Computed properties of RbAsS3 (Immm)

This crystal was built from CsPS3 (Immm) by replacing P by As, then replacing Cs by Rb.

How was it computed?
VASP relaxed the cell in HSE06, with PBE PAW potentials (S, As, Rb_sv), a 450 eV cutoff, Gaussian smearing of 0.02 eV, 25% exact exchange screened at 0.2 1/Å, and energies, forces and stresses corrected to twice the k-points along each axis by r2SCAN's change. That geometry also served for mBEEF (VASP). A copy was also relaxed with r2SCAN (VASP) and the machine-learned potential PET-MAD-S 1.6.

Computing times, on virtual CPUs of a shared Intel Xeon server
Method | k-points | One run
HSE06 (VASP) | 2×2×2 | 5 min on 1 CPU
r2SCAN (VASP) | 5×5×5 | 5.8 min on 1 CPU
mBEEF (VASP) | 5×5×5 | 5.9 min on 1 CPU
mBJ (VASP) | 5×5×5 | 7.2 min on 1 CPU
M06-SX (VASP) | 2×2×2 | 3.9 min on 2 CPUs
PET-MAD-S 1.6 | n/a | under 1 s on 1 CPU
One run is the wall time to compute the 10-atom cell from scratch, at fixed geometry with those k-points, plus any analysis of its bands, orbitals and charges, which differs between methods. Semilocal runs correct the energies, forces and stresses of HSE06 (VASP) and M06-SX (VASP) for a coarse k-mesh, and a single run's time leaves them out.

The formation energy's elemental references include the S8 molecule. mBEEF is a meta-GGA that was fitted to molecules, solids and adsorption together. mBEEF typically makes a semiconductor's gap 0.5 eV too narrow. The HSE06 k-mesh is coarse, which can put its gap about 0.05 eV off.

What does the calculation predict?
Property | Method and value
Band gap (eV) | HSE06 gives 2.55, r2SCAN gives 1.58, mBEEF gives 1.84
Formation energy (eV/atom) | HSE06 gives −0.534, r2SCAN gives −0.606, PET-MAD-S 1.6 gives −0.620
Volume per atom (Å³) | HSE06 gives 31.21, r2SCAN gives 29.54, PET-MAD-S 1.6 gives 29.31
Bulk modulus (GPa) | PET-MAD-S 1.6 gives 12
Harmonic-mean electron mass (m_e) | r2SCAN gives 0.989, mBEEF gives 1.410
Harmonic-mean hole mass (m_e) | mBEEF gives 1.31

In HSE06 the gap is nearly direct; the conduction edge is mainly S p and As s.

What is known of its stability?
At 0 K, PET-MAD-S 1.6 finds a vibration that is very soft or unstable.

Where are the atoms?
Orthorhombic, Immm (No. 71), with a = 7.215 Å, b = 8.910 Å, c = 9.710 Å
As 4i (0, 0, 0.339)
S 4h (0, 0.184, 1/2), 8m (0.249, 0, 0.230)
Rb 4g (0, 0.253, 0)